Computed properties of MnFe3Ni2 (P4mm)

The starting structure is that of Fe (Im-3m), with 1/3 of the Fe replaced by Ni and 1/6 of the Fe replaced by Mn in one ordered arrangement.

We optimised the atoms and lattice with plane-wave PBEsol in our DFT code, keeping the symmetry. We then ran the hybrid HSE06 (our DFT code) and BEEF-vdW (VASP) on the result. For comparison we relaxed it with r2SCAN (our DFT code).

Computing times, on virtual CPUs of a shared AMD EPYC server
Method | k-points | One run
PBEsol (our DFT code) | 14×14×5 | 88 s on 1 CPU
BEEF-vdW (VASP) | 14×14×5 | not given
r2SCAN (our DFT code) | 14×14×5 | 87 s on 1 CPU
HSE06 (our DFT code) | 13×13×5 | 68 s on 16 CPUs
PBEsol+DMFT (w2dynamics) | 12×12×4 | not given
One run is the wall time to compute the 6-atom cell from scratch, at fixed geometry with those k-points, plus any analysis of its bands, orbitals and charges, which differs between methods. DMFT's k-points and times are for primitive cells, which can have fewer atoms, and one run covers its bands and all the iterations of its loop.

The formation energy's elemental references include antiferromagnetic fcc Mn. HSE06 tends to make a metal's bands too wide and its moments too large, so a GGA is often nearer to measurement. BEEF-vdW is a GGA with nonlocal correlation for dispersion forces, fitted with surface chemistry in mind. The density of states is a broadened average over interpolated bands, and can be 20% or more from the value at the Fermi level itself. Bulk MnFe3Ni2 was computed with parallel spins. At its relaxed geometry under PBEsol, the lower of two antiparallel starts ends within 15 meV per magnetic atom, so the true order is left open.

The crystal is tetragonal (P4mm). Its primitive cell in fractional coordinates:
a, b, c = 2.821, 2.821, 8.538 Å; α, β, γ = 90°, 90°, 90°
Mn 0 0 0.3361
Fe 0.5 0.5 0.8302
Fe 0 0 0.6726
Fe 0.5 0.5 0.1591
Ni 0 0 0.997
Ni 0.5 0.5 0.5051

Formation energy (eV/atom): PBEsol gives 0.116, r2SCAN gives −0.049
Density of states within 0.4 eV of E_F (states/eV per atom): PBEsol gives 1.22, r2SCAN gives 0.75, HSE06 gives 0.37, BEEF-vdW gives 1.10

The machine-learned potential MACE-MPA-0 has no result, as it relaxes the crystal to another structure.

At 0 K, PBEsol finds almost no stiffness against one strain. In PBEsol it is unstable against its elements.